Crystal record: TiV5 (C2/m)

The starting structure is a calculated one from the Alexandria database (agm003298877).

The geometry is from r2SCAN (our DFT code, 500 eV cutoff) under symmetry constraints. Single-point runs followed with the hybrid HSE06 (our DFT code). Values from PBEsol (our DFT code) and the machine-learned potential PET-OMat-S follow a separate relaxation.

Computing times, on virtual CPUs of a shared AMD EPYC server
Method | k-points | One run
r2SCAN (our DFT code) | 10×10×9 | 78 s on 1 CPU
r2SCAN (VASP) | 10×10×9 | not given
PBEsol (our DFT code) | 10×10×9 | 58 s on 1 CPU
r2SCAN+rVV10 (our DFT code) | 10×10×9 | 60 s on 1 CPU
HSE06 (our DFT code) | 10×10×9 | 80 s on 8 CPUs
HSEsol (our DFT code) | 10×10×9 | 70 s on 8 CPUs
PET-OMat-S | n/a | 1 s on 1 CPU
One run is the wall time to compute the 6-atom cell from scratch, at fixed geometry with those k-points, plus any analysis of its bands, orbitals and charges, which differs between methods.

HSE06 tends to make a metal's bands too wide and its moments too large, so a GGA is often nearer to measurement. The density of states is a broadened average over interpolated bands, and can be 20% or more from the value at the Fermi level itself.

The crystal is monoclinic (C2/m). Its primitive cell in POSCAR format:
TiV5
1.0
4.5779 -2.0996 -0.0075
4.5779 2.0996 -0.0075
-3.1118 0 4.3315
Ti V
1 5
Direct
0 0 0
0 0 0.5
0.3214 0.3214 0.6403
0.6786 0.6786 0.3597
0.341 0.341 0.1669
0.659 0.659 0.8331

At 0 K, PBEsol finds almost no stiffness against one strain. In r2SCAN it is unstable against its elements.

Method | Formation energy (eV/atom) | Volume per atom (Å³) | Density of states at E_F (states/eV per atom) | Highest phonon at Γ (cm⁻¹)
r2SCAN | 0.044 | 13.86 | 1.65 | n/a
HSE06 | n/a | n/a | 1.20 | n/a
PBEsol | 0.038 | 13.49 | 1.73 | 250
PET-OMat-S | 0.040 | 14.01 | n/a | 240

It has no band gap in r2SCAN, and the states at the Fermi level are mainly V d. It has none in HSE06 or HSEsol either. The force field MEAM disagrees on the highest TO phonon at Γ, giving 357 cm⁻¹.